Crystal record: TaWIrRh5 (Amm2)

TaWIrRh5 was modelled from TaWIrCo5 (Amm2; itself made from TaCo3 by substitution) by replacing Co by Rh.

Method
The geometry is from r2SCAN (our DFT code, 500 eV cutoff) under symmetry constraints. Single-point runs followed with RPA@r2SCAN (VASP). Values from PBEsol (our DFT code) follow a separate relaxation.

Computing times, on virtual CPUs of a shared AMD EPYC server
Method | k-points | One run
r2SCAN (our DFT code) | 9×8×8 | 2.1 min on 1 CPU
PBEsol (our DFT code) | 9×8×8 | 81 s on 1 CPU
r2SCAN+rVV10 (our DFT code) | 9×8×8 | 86 s on 1 CPU
RPA@r2SCAN (VASP) | n/a | not given
One run is the wall time to compute the 8-atom cell from scratch, at fixed geometry with those k-points, plus any analysis of its bands, orbitals and charges, which differs between methods. The RPA's time for a cell covers about twenty starts of its program, on the primitive cell and several k-meshes, which count as one run.

The RPA's numerical error is about 5 meV per atom in a crystal with a clear gap and 15 in one without, or at times three times that, so it doesn't resolve smaller differences. The density of states is a broadened average over interpolated bands, and can be 20% or more from the value at the Fermi level itself.

Properties
Method | Formation energy (eV/atom) | Volume per atom (Å³) | Bulk modulus (GPa) | Density of states at E_F (states/eV per atom)
r2SCAN | −0.482 | 14.29 | 311 | 0.56
PBEsol | −0.478 | 14.10 | 318 | 0.57
RPA@r2SCAN | −0.490 | n/a | n/a | n/a

It has no band gap in r2SCAN, and the states at the Fermi level are mainly Rh d.

Stability
At 0 K, PBEsol finds no imaginary vibration at the zone centre.

Structure
The crystal is orthorhombic (Amm2). Its primitive cell in JSON:
{"lattice_angstrom": [[4.3797, 0.0, 0.0], [0.0, 2.7433, 4.7561], [0.0, -2.7433, 4.7561]], "species": ["Rh", "Rh", "Rh", "Rh", "Rh", "Ta", "W", "Ir"], "fractional": [[0.0, 0.8356, 0.8356], [0.0, 0.8351, 0.3278], [0.0, 0.3278, 0.8351], [0.5, 0.1673, 0.6672], [0.5, 0.6672, 0.1673], [0.5, 0.6678, 0.6678], [0.0, 0.3328, 0.3328], [0.5, 0.1665, 0.1665]]}